Relaxed structures from a DFT study of interstitial Au in InAs (F-43m)

They can include metastable forms and reference structures, such as a clean host or a free molecule. Learned potentials proposed many of the starting structures, and made any amorphous part.

A periodic cell (As27AuIn27, charge +1), relaxed in r2SCAN+rVV10:
55
Lattice="9.1235 0 -9.1235 0 9.1235 -9.1235 9.1235 9.1235 0" pbc="T T T"
As 10.685 10.577 -16.784
As 16.789 16.657 -16.794
As 13.653 13.707 -16.749
In 15.329 18.237 -15.322
In 15.121 12.254 -15.123
As 10.642 7.597 -13.677
As 7.603 10.629 -13.695
As 13.657 10.626 -13.658
As 10.555 13.641 -13.745
As 16.749 13.702 -13.66
As 13.737 16.798 -13.74
Au 12.779 14.584 -12.773
In 12.157 6.084 -12.157
In 9.134 9.129 -12.176
In 6.256 6.162 -12.087
In 12.097 12.011 -12.085
As 4.569 10.646 -10.658
As 16.783 10.572 -10.689
As 7.593 13.672 -10.662
As 10.704 16.657 -10.707
As 10.643 4.555 -10.646
As 13.675 7.596 -10.646
As 10.554 10.623 -10.552
As 13.754 13.638 -10.55
As 7.645 7.698 -10.547
In 9.193 18.174 -9.189
In 6.205 2.923 -9.103
In 3.069 6.071 -9.098
In 9.132 6.061 -9.127
In 12.182 9.128 -9.129
In 6.06 9.19 -9.063
In 9.067 12.21 -9.055
As 7.606 4.559 -7.604
As 4.571 7.601 -7.593
As 10.546 7.699 -7.645
As 13.697 10.626 -7.601
As 10.668 13.674 -7.59
As 7.526 10.73 -7.527
In 9.111 2.929 -6.194
In 12.086 6.166 -6.248
In 3.07 3.044 -6.072
In 0.031 6.066 -6.074
In 6.08 6.079 -6.076
In 3.049 9.1 -6.069
In 9.066 9.194 -6.056
As 4.562 4.57 -4.555
As 7.593 7.602 -4.573
As 10.661 10.649 -4.572
In 3.063 0.015 -3.062
In 0.024 3.036 -3.051
In 6.079 3.041 -3.058
In 9.095 6.07 -3.065
In 6.07 9.099 -3.049
In 3.053 3.038 -0.023
In 6.073 6.066 -0.031

A periodic cell (As27AuIn27, charge -1), relaxed in r2SCAN+rVV10:
55
Lattice="9.1235 0 -9.1235 0 9.1235 -9.1235 9.1235 9.1235 0" pbc="T T T"
As 13.696 13.736 -16.895
As 16.763 16.737 -16.759
As 10.675 10.642 -16.739
In 9.14 12.159 -15.222
In 14.935 12.443 -14.948
As 10.636 7.625 -13.668
As 7.612 10.656 -13.696
As 10.594 13.647 -13.665
As 16.894 13.714 -13.712
As 13.729 16.801 -13.742
As 13.624 10.533 -13.61
Au 13.281 13.877 -13.309
In 6.199 6.089 -12.207
In 12.158 6.098 -12.155
In 3.087 9.12 -12.201
In 9.065 9.101 -12.167
In 9.143 15.205 -12.177
In 12.016 11.915 -11.993
As 4.57 10.634 -10.661
As 16.744 10.64 -10.668
As 7.628 13.688 -10.667
As 10.681 16.722 -10.668
As 10.634 4.576 -10.638
As 7.561 7.629 -10.593
As 13.668 7.627 -10.634
As 13.666 13.644 -10.587
As 10.463 10.544 -10.469
In 6.101 3.033 -9.132
In 3.069 6.079 -9.126
In 9.11 6.089 -9.126
In 12.164 9.106 -9.066
In 6.102 9.209 -9.053
In 9.006 12.19 -8.989
As 7.611 4.555 -7.609
As 4.572 7.607 -7.612
As 10.563 7.645 -7.583
As 13.695 10.654 -7.611
As 10.68 13.687 -7.615
As 7.429 10.793 -7.429
In 12.18 6.119 -6.217
In 6.12 0.039 -6.119
In 3.055 3.046 -6.073
In 0.08 6.112 -6.123
In 6.096 6.097 -6.086
In 3.05 9.097 -6.082
In 9.051 9.218 -6.088
As 4.567 4.58 -4.557
As 7.623 7.602 -4.561
As 10.67 10.632 -4.562
In 0.046 3.035 -3.054
In 6.087 3.048 -3.042
In 6.095 9.09 -3.04
In 6.129 6.118 -0.078
In 0.039 0.012 -0.03
In 3.055 3.04 -0.044

A periodic cell (As27AuIn27, atomic moments summing to 0.6 μB), relaxed in r2SCAN+rVV10:
55
Lattice="9.1235 0 -9.1235 0 9.1235 -9.1235 9.1235 9.1235 0" pbc="T T T"
As 10.678 10.622 -16.756
As 13.663 13.741 -16.84
As 16.765 16.718 -16.763
In 9.143 12.129 -15.252
In 14.988 12.379 -14.998
As 10.639 7.616 -13.672
As 7.61 10.654 -13.701
As 10.611 13.638 -13.688
As 16.842 13.721 -13.675
As 13.729 16.774 -13.736
As 13.613 10.572 -13.605
Au 13.248 13.957 -13.268
In 12.161 6.097 -12.158
In 3.079 9.117 -12.194
In 9.081 9.11 -12.18
In 9.149 15.204 -12.181
In 6.229 6.145 -12.143
In 12.001 11.927 -11.983
As 4.573 10.642 -10.668
As 16.759 10.621 -10.67
As 7.621 13.69 -10.67
As 10.686 16.71 -10.676
As 10.643 4.571 -10.645
As 13.671 7.619 -10.638
As 7.597 7.667 -10.556
As 13.69 13.635 -10.609
As 10.465 10.549 -10.468
In 9.166 18.233 -9.158
In 6.132 3.006 -9.134
In 3.069 6.078 -9.139
In 9.117 6.065 -9.125
In 12.18 9.115 -9.079
In 6.075 9.214 -9.044
In 9.008 12.208 -8.998
As 7.609 4.551 -7.604
As 4.57 7.598 -7.607
As 10.536 7.679 -7.612
As 13.702 10.654 -7.607
As 10.678 13.688 -7.614
As 7.44 10.787 -7.442
In 12.123 6.17 -6.237
In 6.136 0.018 -6.133
In 3.061 3.052 -6.078
In 0.061 6.099 -6.112
In 6.094 6.091 -6.084
In 3.048 9.098 -6.084
In 9.043 9.222 -6.066
As 4.566 4.58 -4.558
As 7.616 7.597 -4.562
As 10.675 10.64 -4.569
In 6.088 3.052 -3.05
In 0.045 3.028 -3.049
In 6.093 9.097 -3.04
In 6.114 6.104 -0.059
In 3.052 3.034 -0.041

A periodic cell (As27AuIn27, charge +1), relaxed in r2SCAN+rVV10:
55
Lattice="9.1235 0 -9.1235 0 9.1235 -9.1235 9.1235 9.1235 0" pbc="T T T"
As 10.641 10.654 -16.723
As 13.674 13.674 -16.728
As 16.702 16.705 -16.717
In 9.27 12.233 -15.156
In 15.152 18.094 -15.145
As 10.683 7.54 -13.722
As 13.666 10.645 -13.696
As 16.701 13.679 -13.695
As 7.677 10.599 -13.579
As 10.663 13.771 -13.621
As 13.605 16.708 -13.618
In 12.15 12.154 -12.184
In 15.204 15.202 -12.175
In 9.225 8.993 -12.127
In 6.102 12.149 -12.133
As 10.683 4.497 -10.707
As 13.699 7.537 -10.703
As 10.632 10.645 -10.655
As 16.687 10.649 -10.675
As 13.587 13.76 -10.689
As 7.595 7.573 -10.639
As 4.569 10.63 -10.638
As 7.602 13.689 -10.637
As 10.579 16.791 -10.606
In 15.119 12.217 -9.294
In 9.228 6.074 -9.23
In 12.116 9.006 -9.244
In 9.051 0.055 -9.08
In 2.983 6.143 -9.112
In 6.09 9.121 -9.12
In 3.055 12.146 -9.125
In 9.11 12.164 -9.123
In 6.075 15.187 -9.118
As 7.617 4.637 -7.672
As 13.568 10.59 -7.679
As 4.549 7.617 -7.614
As 10.631 7.582 -7.612
As 7.596 10.643 -7.61
As 10.622 13.692 -7.622
Au 6.634 2.451 -6.641
In 6.078 6.108 -6.109
In 12.172 6.084 -6.102
In 3.036 9.13 -6.094
In 9.106 9.119 -6.1
In 6.069 12.159 -6.089
In 12.118 12.151 -6.119
In 9.104 15.184 -6.089
As 4.606 4.49 -4.625
As 7.588 7.609 -4.579
As 10.616 10.636 -4.584
In 3.09 6.003 -3.11
In 6.063 9.12 -3.07
In 9.095 12.15 -3.073
In 2.985 0.045 -3.005
In 9.086 6.139 -3.003

A periodic cell (As27AuIn27, charge +1), relaxed in r2SCAN+rVV10:
55
Lattice="9.1235 0 -9.1235 0 9.1235 -9.1235 9.1235 9.1235 0" pbc="T T T"
As 10.682 10.641 -16.728
As 13.702 13.67 -16.742
As 16.721 16.702 -16.723
As 10.643 7.594 -13.683
As 7.601 10.639 -13.656
As 13.701 10.633 -13.699
As 10.612 13.634 -13.736
As 16.729 13.675 -13.697
As 13.711 16.757 -13.723
In 6.129 6.085 -12.168
In 12.162 6.082 -12.161
In 9.138 9.112 -12.158
In 12.173 12.107 -12.164
Au 12.136 15.19 -12.144
As 16.72 10.645 -10.68
As 10.643 4.559 -10.647
As 7.605 7.612 -10.636
As 13.681 7.593 -10.647
As 4.578 10.643 -10.638
As 10.633 10.638 -10.635
As 13.723 13.65 -10.606
As 7.609 13.674 -10.637
As 10.604 16.781 -10.597
In 9.059 0.07 -9.06
In 6.145 2.987 -9.058
In 3.044 6.095 -9.067
In 9.138 6.093 -9.138
In 6.093 9.133 -9.116
In 12.16 9.111 -9.136
In 9.124 12.163 -9.116
As 7.599 4.602 -7.602
As 4.58 7.615 -7.594
As 10.634 7.61 -7.609
As 7.606 10.646 -7.602
As 13.653 10.641 -7.605
As 10.636 13.677 -7.602
In 9.057 2.978 -6.152
In 6.128 0.055 -6.128
In 3.036 3.056 -6.07
In 0.011 6.079 -6.074
In 6.068 6.092 -6.055
In 12.17 6.075 -6.14
In 3.048 9.107 -6.064
In 9.124 9.131 -6.088
In 6.089 12.165 -6.086
As 4.556 4.56 -4.555
As 7.608 7.61 -4.571
As 10.636 10.644 -4.574
In 0.015 3.053 -3.051
In 3.043 0.047 -3.038
In 6.076 3.058 -3.033
In 9.089 6.082 -3.04
In 6.072 9.103 -3.046
In 3.054 3.053 -0.02
In 6.082 6.082 -0.015

A periodic cell (As64AuIn64, charge +1), relaxed in r2SCAN+rVV10:
129
Lattice="-12.1647 0 12.1647 0 12.1647 12.1647 -12.1647 12.1647 0" pbc="T T T"
In -5.966 5.968 0.032
In -9.113 9.12 0.031
In -6.064 3.029 3.033
In -9.111 6.081 3.043
In -3.031 6.065 3.033
In -6.079 9.115 3.044
In -12.161 9.126 3.052
In -9.125 12.166 3.053
As -4.553 4.553 4.554
As -7.596 7.598 4.563
As -10.641 10.643 4.569
As -13.675 13.673 4.55
In -5.967 0.021 5.969
In -0.029 5.97 5.97
In -9.111 3.04 6.08
In -12.149 6.078 6.079
In -6.073 6.073 6.073
In -15.175 9.117 6.089
In -9.119 9.12 6.083
In -3.044 9.115 6.08
In -12.162 12.162 6.083
In -6.08 12.153 6.08
In -15.196 15.195 6.065
In -9.121 15.179 6.09
As -7.597 4.561 7.597
As -10.641 7.603 7.603
As -4.563 7.599 7.596
As -13.679 10.649 7.612
As -7.604 10.643 7.603
As -16.715 13.681 7.595
As -10.65 13.681 7.612
As -13.686 16.716 7.597
In -9.117 0.029 9.116
In -12.164 3.05 9.125
In -6.08 3.04 9.111
In -15.177 6.088 9.12
In -9.119 6.082 9.119
In -3.044 6.081 9.111
In -12.157 9.123 9.125
In -6.084 9.12 9.119
In -0.033 9.121 9.114
In -15.185 12.184 9.123
In -9.125 12.159 9.125
In -3.054 12.167 9.125
In -12.181 15.192 9.122
In -6.09 15.18 9.12
In -18.078 9.194 9.194
In -9.191 18.083 9.196
As -10.642 4.567 10.641
As -7.604 7.603 10.641
As -10.647 10.646 10.646
As -4.57 10.643 10.641
As -19.768 13.703 10.642
As -16.723 16.722 10.63
As -13.704 19.769 10.641
As -13.68 7.61 10.65
As -16.684 10.731 10.729
As -13.69 13.696 10.662
As -7.612 13.681 10.65
As -10.729 16.693 10.729
In -6.08 6.078 12.149
In -9.126 3.05 12.163
In -12.162 6.08 12.162
In -15.188 9.122 12.182
In -9.126 9.124 12.157
In -3.053 9.126 12.162
In -18.279 12.214 12.213
In -12.165 12.166 12.165
In -6.083 12.163 12.162
In -15.216 15.22 12.176
In -9.122 15.192 12.181
In -12.214 18.286 12.214
As -13.675 4.55 13.676
As -16.714 7.598 13.687
As -10.652 7.611 13.679
As -19.766 10.647 13.706
As -7.613 10.65 13.679
As -13.693 10.663 13.691
As -22.797 13.66 13.661
As -16.735 13.718 13.715
As -10.662 13.696 13.691
As -4.55 13.673 13.675
As -19.763 16.729 13.676
As -13.715 16.739 13.714
As -7.596 16.714 13.687
As -16.73 19.762 13.676
As -10.64 19.769 13.704
As -13.661 22.793 13.661
In -9.121 6.088 15.176
In -12.184 9.123 15.187
In -6.091 9.118 15.175
In -15.217 12.179 15.216
In -9.123 12.184 15.186
In -24.323 15.171 15.172
In -18.256 15.239 15.236
In -12.177 15.22 15.216
In -15.237 18.258 15.236
In -15.171 24.319 15.171
As -13.685 7.598 16.717
As -16.723 10.636 16.723
As -10.731 10.731 16.683
As -19.762 13.681 16.73
As -13.716 13.719 16.733
As -7.594 13.68 16.717
As -22.768 16.676 16.675
As -10.63 16.721 16.723
As -19.786 19.784 16.706
As -13.675 19.761 16.729
As -16.674 22.761 16.673
As -16.777 16.779 16.776
In -9.197 9.196 18.079
In -12.215 12.215 18.278
In -15.238 15.239 18.254
In -18.304 18.305 18.301
As -22.914 19.727 19.715
As -19.722 22.907 19.719
As -13.707 10.648 19.766
As -16.731 13.681 19.761
As -10.644 13.703 19.767
As -19.783 16.71 19.782
As -13.677 16.729 19.761
As -16.707 19.782 19.783
Au -20.671 20.665 20.675
As -13.661 13.66 22.796
As -16.674 16.675 22.767
As -22.774 22.773 22.774
As -19.711 19.724 22.917
In -15.171 15.171 24.323
In -24.297 24.295 24.297

A periodic cell (As64AuIn64, charge +1), relaxed in r2SCAN+rVV10:
129
Lattice="-12.1647 0 12.1647 0 12.1647 12.1647 -12.1647 12.1647 0" pbc="T T T"
In -0.025 0.009 0.026
In -9.133 9.138 0.009
In -12.193 9.153 3.048
In -3.086 0.047 3.082
In -9.171 6.129 3.06
As -4.529 4.653 4.505
As -7.61 7.619 4.556
As -10.637 10.648 4.553
As -13.66 13.696 4.569
Au -5.505 2.446 5.519
In -6.078 6.12 6.071
In -9.123 9.136 6.081
In -12.138 12.165 6.08
In -15.037 15.272 6.141
As -7.56 4.516 7.562
As -10.61 7.567 7.581
As -4.559 7.617 7.602
As -13.634 10.588 7.571
As -7.601 10.652 7.598
As -10.638 13.692 7.601
As -16.65 13.644 7.721
As -13.635 16.81 7.678
In -9.083 6.04 9.085
In -18.24 9.099 9.141
In -12.12 9.076 9.112
In -6.083 9.133 9.117
In -0.006 9.139 9.133
In -9.123 12.163 9.117
In -12.143 15.202 9.136
In -9.121 18.246 9.123
In -9.163 0.034 9.168
In -3.063 6.131 9.167
In -15.09 12.04 9.172
In -18.229 15.2 9.166
As -10.61 4.534 10.612
As -13.667 7.585 10.633
As -7.58 7.569 10.611
As -10.631 10.625 10.632
As -4.554 10.645 10.631
As -13.674 13.684 10.648
As -7.607 13.691 10.633
As -10.655 16.747 10.648
As -16.722 10.623 10.657
As -19.762 13.683 10.664
As -16.717 16.735 10.665
As -13.689 19.802 10.672
In -12.122 6.062 12.124
In -9.11 9.078 12.123
In -6.082 12.162 12.13
In -9.144 15.202 12.136
In -15.185 9.097 12.161
In -3.049 9.153 12.19
In -12.15 12.145 12.152
In -18.234 12.162 12.173
In -21.28 15.205 12.178
In -15.204 15.197 12.172
In -18.244 18.247 12.18
In -12.176 18.26 12.174
As -13.633 4.513 13.635
As -7.568 10.591 13.635
As -7.685 16.805 13.632
As -16.724 7.591 13.682
As -10.632 7.585 13.669
As -19.751 10.635 13.683
As -13.672 10.63 13.674
As -22.791 13.669 13.687
As -16.717 13.678 13.69
As -10.645 13.684 13.676
As -4.576 13.693 13.658
As -19.76 16.723 13.695
As -13.68 16.717 13.682
As -16.715 19.762 13.691
As -10.675 19.802 13.687
As -13.726 22.852 13.724
In -6.154 15.262 15.038
In -15.091 6.101 15.101
In -9.162 12.049 15.094
In -18.234 9.122 15.206
In -12.153 9.103 15.188
In -21.268 12.157 15.205
In -15.194 12.152 15.197
In -24.29 15.196 15.206
In -18.24 15.2 15.208
In -12.17 15.197 15.206
In -21.281 18.242 15.206
In -15.203 18.233 15.204
In -18.243 21.259 15.209
As -13.674 7.597 16.727
As -16.719 10.645 16.72
As -10.648 10.628 16.724
As -7.71 13.641 16.665
As -19.76 13.682 16.725
As -13.688 13.678 16.719
As -22.798 16.726 16.734
As -16.724 16.721 16.725
As -10.663 16.733 16.72
As -19.766 19.759 16.735
As -13.688 19.758 16.716
As -16.732 22.784 16.737
In -15.205 9.125 18.235
In -18.241 12.163 18.241
In -12.169 12.164 18.235
In -21.275 15.203 18.246
In -15.206 15.2 18.241
In -9.163 15.2 18.232
In -18.244 18.235 18.246
In -12.178 18.245 18.247
In -24.294 18.27 18.245
In -21.296 21.271 18.242
In -15.205 21.255 18.245
In -18.294 24.168 18.314
As -13.68 10.637 19.752
As -16.725 13.682 19.761
As -10.661 13.682 19.766
As -19.768 16.727 19.769
As -13.694 16.722 19.763
As -22.805 19.782 19.789
As -16.732 19.757 19.77
As -19.837 22.77 19.846
In -15.204 12.159 21.268
In -18.246 15.202 21.276
In -12.176 15.204 21.283
In -15.205 18.24 21.285
As -13.688 13.671 22.795
As -16.734 16.724 22.8
As -19.787 19.776 22.814
As -22.833 22.82 22.835
In -15.208 15.196 24.295
In -18.242 18.264 24.303

A periodic cell (As27AuIn27, charge +1), relaxed in HSE06:
55
Lattice="9.1235 0 -9.1235 0 9.1235 -9.1235 9.1235 9.1235 0" pbc="T T T"
As 10.677 10.585 -16.776
As 16.783 16.668 -16.784
As 13.659 13.701 -16.749
In 6.199 9.121 -15.316
In 15.137 12.235 -15.14
As 10.645 7.599 -13.676
As 7.608 10.628 -13.695
As 13.662 10.627 -13.662
As 10.549 13.644 -13.744
As 16.748 13.698 -13.664
As 13.734 16.805 -13.736
Au 12.78 14.582 -12.774
In 9.133 9.127 -12.176
In 6.258 6.158 -12.091
In 12.099 12.006 -12.088
As 16.778 10.583 -10.68
As 4.569 10.65 -10.656
As 7.591 13.676 -10.658
As 10.698 16.665 -10.697
As 10.643 4.559 -10.645
As 13.674 7.599 -10.647
As 7.642 7.691 -10.555
As 10.563 10.622 -10.56
As 13.751 13.641 -10.545
In 9.186 18.18 -9.183
In 6.198 2.93 -9.1
In 3.066 6.07 -9.094
In 9.129 6.063 -9.127
In 12.18 9.127 -9.127
In 6.058 9.183 -9.068
In 9.073 12.21 -9.066
As 7.609 4.558 -7.606
As 4.571 7.601 -7.59
As 10.554 7.69 -7.642
As 13.7 10.626 -7.605
As 10.664 13.676 -7.589
As 7.543 10.716 -7.543
In 12.091 6.161 -6.253
In 9.106 2.934 -6.189
In 3.066 3.038 -6.079
In 0.028 6.069 -6.073
In 6.081 6.076 -6.078
In 3.047 9.104 -6.072
In 9.071 9.186 -6.055
As 4.566 4.561 -4.561
As 7.591 7.602 -4.571
As 10.658 10.652 -4.569
In 3.06 0.019 -3.058
In 6.083 3.038 -3.057
In 9.094 6.072 -3.061
In 0.022 3.037 -3.048
In 3.039 6.078 -3.039
In 6.072 9.103 -3.046
In 3.047 3.038 -0.021
In 6.072 6.07 -0.026

A periodic cell (As27AuIn27, net moment 1 μB), relaxed in HSE06:
55
Lattice="9.1235 0 -9.1235 0 9.1235 -9.1235 9.1235 9.1235 0" pbc="T T T"
As 10.678 10.622 -16.756
As 13.663 13.738 -16.826
As 16.763 16.718 -16.76
In 9.145 12.129 -15.25
In 15.002 12.366 -15.009
As 10.64 7.614 -13.674
As 7.611 10.654 -13.701
As 10.611 13.644 -13.689
As 16.828 13.723 -13.673
As 13.727 16.775 -13.733
As 13.617 10.579 -13.61
Au 13.249 13.969 -13.267
In 12.164 6.093 -12.161
In 3.077 9.12 -12.194
In 9.085 9.11 -12.179
In 9.147 15.203 -12.177
In 6.229 6.149 -12.137
In 12.01 11.933 -11.994
As 4.57 10.642 -10.663
As 16.76 10.622 -10.672
As 7.617 13.691 -10.667
As 10.686 16.713 -10.676
As 10.643 4.572 -10.644
As 13.674 7.616 -10.639
As 7.602 7.669 -10.556
As 13.691 13.639 -10.606
As 10.475 10.556 -10.48
In 9.164 18.231 -9.157
In 6.131 3.005 -9.136
In 3.065 6.076 -9.136
In 9.115 6.064 -9.123
In 12.178 9.116 -9.085
In 6.071 9.207 -9.046
In 9.015 12.206 -9.007
As 7.606 4.548 -7.602
As 4.565 7.597 -7.606
As 10.538 7.68 -7.616
As 13.702 10.653 -7.608
As 10.674 13.688 -7.611
As 7.455 10.776 -7.457
In 12.121 6.172 -6.238
In 6.135 0.018 -6.131
In 3.058 3.05 -6.079
In 0.054 6.095 -6.107
In 6.093 6.091 -6.084
In 3.048 9.1 -6.082
In 9.045 9.215 -6.063
As 4.568 4.576 -4.561
As 7.614 7.596 -4.557
As 10.67 10.641 -4.567
In 0.04 3.033 -3.051
In 6.088 3.05 -3.049
In 6.091 9.1 -3.04
In 6.109 6.1 -0.052
In 3.052 3.038 -0.036

A periodic cell (As27AuIn27, charge -1), relaxed in HSE06:
55
Lattice="9.1235 0 -9.1235 0 9.1235 -9.1235 9.1235 9.1235 0" pbc="T T T"
As 13.696 13.736 -16.895
As 16.763 16.737 -16.759
As 10.675 10.642 -16.739
In 9.14 12.159 -15.222
In 14.935 12.443 -14.948
As 10.636 7.625 -13.668
As 7.612 10.656 -13.696
As 10.594 13.647 -13.665
As 16.894 13.714 -13.712
As 13.729 16.801 -13.742
As 13.624 10.533 -13.61
Au 13.281 13.877 -13.309
In 6.199 6.089 -12.207
In 12.158 6.098 -12.155
In 3.087 9.12 -12.201
In 9.065 9.101 -12.167
In 9.143 15.205 -12.177
In 12.016 11.915 -11.993
As 4.57 10.634 -10.661
As 16.744 10.64 -10.668
As 7.628 13.688 -10.667
As 10.681 16.722 -10.668
As 10.634 4.576 -10.638
As 7.561 7.629 -10.593
As 13.668 7.627 -10.634
As 13.666 13.644 -10.587
As 10.463 10.544 -10.469
In 6.101 3.033 -9.132
In 3.069 6.079 -9.126
In 9.11 6.089 -9.126
In 12.164 9.106 -9.066
In 6.102 9.209 -9.053
In 9.006 12.19 -8.989
As 7.611 4.555 -7.609
As 4.572 7.607 -7.612
As 10.563 7.645 -7.583
As 13.695 10.654 -7.611
As 10.68 13.687 -7.615
As 7.429 10.793 -7.429
In 12.18 6.119 -6.217
In 6.12 0.039 -6.119
In 3.055 3.046 -6.073
In 0.08 6.112 -6.123
In 6.096 6.097 -6.086
In 3.05 9.097 -6.082
In 9.051 9.218 -6.088
As 4.567 4.58 -4.557
As 7.623 7.602 -4.561
As 10.67 10.632 -4.562
In 0.046 3.035 -3.054
In 6.087 3.048 -3.042
In 6.095 9.09 -3.04
In 6.129 6.118 -0.078
In 0.039 0.012 -0.03
In 3.055 3.04 -0.044

A periodic cell (As27AuIn27, charge +1), relaxed in DD-RSH-CAM:
55
Lattice="9.1235 0 -9.1235 0 9.1235 -9.1235 9.1235 9.1235 0" pbc="T T T"
As 10.678 10.584 -16.778
As 16.785 16.666 -16.786
As 13.656 13.704 -16.746
In 6.201 9.122 -15.318
In 15.135 12.237 -15.138
As 10.55 13.637 -13.751
As 10.645 7.598 -13.677
As 7.607 10.628 -13.695
As 13.659 10.63 -13.66
As 16.745 13.701 -13.661
As 13.74 16.805 -13.742
Au 12.774 14.588 -12.769
In 9.133 9.127 -12.177
In 6.259 6.163 -12.086
In 12.094 12.006 -12.082
As 4.569 10.65 -10.657
As 16.779 10.581 -10.681
As 7.591 13.676 -10.659
As 10.701 16.663 -10.7
As 10.644 4.558 -10.646
As 13.675 7.598 -10.647
As 10.558 10.619 -10.555
As 7.646 7.696 -10.549
As 13.758 13.635 -10.546
In 9.188 18.178 -9.185
In 6.2 2.928 -9.098
In 3.07 6.067 -9.096
In 9.129 6.061 -9.127
In 12.181 9.127 -9.127
In 6.057 9.185 -9.067
In 9.072 12.211 -9.065
As 7.608 4.558 -7.605
As 4.571 7.6 -7.59
As 10.549 7.696 -7.646
As 13.7 10.626 -7.604
As 10.666 13.676 -7.589
As 7.54 10.718 -7.54
In 12.086 6.166 -6.253
In 9.104 2.931 -6.191
In 3.067 3.039 -6.079
In 0.028 6.067 -6.073
In 6.081 6.076 -6.078
In 3.048 9.104 -6.072
In 9.069 9.187 -6.054
As 4.565 4.562 -4.56
As 7.592 7.601 -4.571
As 10.659 10.652 -4.569
In 3.063 0.017 -3.061
In 6.083 3.038 -3.058
In 9.096 6.068 -3.065
In 0.021 3.037 -3.048
In 3.038 6.078 -3.039
In 6.072 9.103 -3.047
In 3.048 3.037 -0.02
In 6.072 6.069 -0.026

A periodic cell (As27AuIn27, net moment 1 μB), relaxed in DD-RSH-CAM:
55
Lattice="9.1235 0 -9.1235 0 9.1235 -9.1235 9.1235 9.1235 0" pbc="T T T"
As 10.679 10.622 -16.755
As 13.662 13.74 -16.823
As 16.763 16.717 -16.76
In 9.144 12.129 -15.251
In 15.005 12.36 -15.013
As 10.64 7.614 -13.674
As 7.611 10.655 -13.701
As 10.614 13.64 -13.692
As 16.825 13.724 -13.673
As 13.729 16.77 -13.735
As 13.615 10.583 -13.608
Au 13.257 13.964 -13.275
In 12.164 6.093 -12.161
In 3.079 9.117 -12.195
In 9.084 9.11 -12.18
In 9.149 15.201 -12.18
In 6.231 6.153 -12.13
In 12.005 11.934 -11.989
As 4.57 10.642 -10.664
As 16.76 10.622 -10.672
As 7.618 13.691 -10.669
As 10.687 16.712 -10.676
As 10.643 4.571 -10.644
As 13.673 7.617 -10.639
As 13.694 13.636 -10.609
As 7.604 7.674 -10.549
As 10.468 10.553 -10.473
In 9.165 18.231 -9.157
In 6.131 3.005 -9.135
In 3.068 6.074 -9.138
In 9.115 6.063 -9.123
In 12.179 9.116 -9.084
In 6.07 9.21 -9.044
In 9.013 12.208 -9.005
As 7.606 4.549 -7.602
As 4.565 7.597 -7.607
As 10.531 7.686 -7.618
As 13.702 10.654 -7.608
As 10.676 13.689 -7.612
As 7.454 10.778 -7.455
In 12.114 6.175 -6.239
In 6.135 0.018 -6.131
In 3.059 3.05 -6.079
In 0.055 6.095 -6.107
In 6.093 6.091 -6.084
In 3.049 9.1 -6.083
In 9.043 9.218 -6.062
As 4.568 4.577 -4.561
As 7.615 7.596 -4.558
As 10.672 10.64 -4.566
In 0.04 3.033 -3.052
In 6.087 3.05 -3.049
In 6.091 9.099 -3.041
In 6.11 6.1 -0.052
In 3.053 3.038 -0.036

A periodic cell (As27AuIn27, charge -1), relaxed in DD-RSH-CAM:
55
Lattice="9.1235 0 -9.1235 0 9.1235 -9.1235 9.1235 9.1235 0" pbc="T T T"
As 13.696 13.736 -16.895
As 16.763 16.737 -16.759
As 10.675 10.642 -16.739
In 9.14 12.159 -15.222
In 14.935 12.443 -14.948
As 10.636 7.625 -13.668
As 7.612 10.656 -13.696
As 10.594 13.647 -13.665
As 16.894 13.714 -13.712
As 13.729 16.801 -13.742
As 13.624 10.533 -13.61
Au 13.281 13.877 -13.309
In 6.199 6.089 -12.207
In 12.158 6.098 -12.155
In 3.087 9.12 -12.201
In 9.065 9.101 -12.167
In 9.143 15.205 -12.177
In 12.016 11.915 -11.993
As 4.57 10.634 -10.661
As 16.744 10.64 -10.668
As 7.628 13.688 -10.667
As 10.681 16.722 -10.668
As 10.634 4.576 -10.638
As 7.561 7.629 -10.593
As 13.668 7.627 -10.634
As 13.666 13.644 -10.587
As 10.463 10.544 -10.469
In 6.101 3.033 -9.132
In 3.069 6.079 -9.126
In 9.11 6.089 -9.126
In 12.164 9.106 -9.066
In 6.102 9.209 -9.053
In 9.006 12.19 -8.989
As 7.611 4.555 -7.609
As 4.572 7.607 -7.612
As 10.563 7.645 -7.583
As 13.695 10.654 -7.611
As 10.68 13.687 -7.615
As 7.429 10.793 -7.429
In 12.18 6.119 -6.217
In 6.12 0.039 -6.119
In 3.055 3.046 -6.073
In 0.08 6.112 -6.123
In 6.096 6.097 -6.086
In 3.05 9.097 -6.082
In 9.051 9.218 -6.088
As 4.567 4.58 -4.557
As 7.623 7.602 -4.561
As 10.67 10.632 -4.562
In 0.046 3.035 -3.054
In 6.087 3.048 -3.042
In 6.095 9.09 -3.04
In 6.129 6.118 -0.078
In 0.039 0.012 -0.03
In 3.055 3.04 -0.044
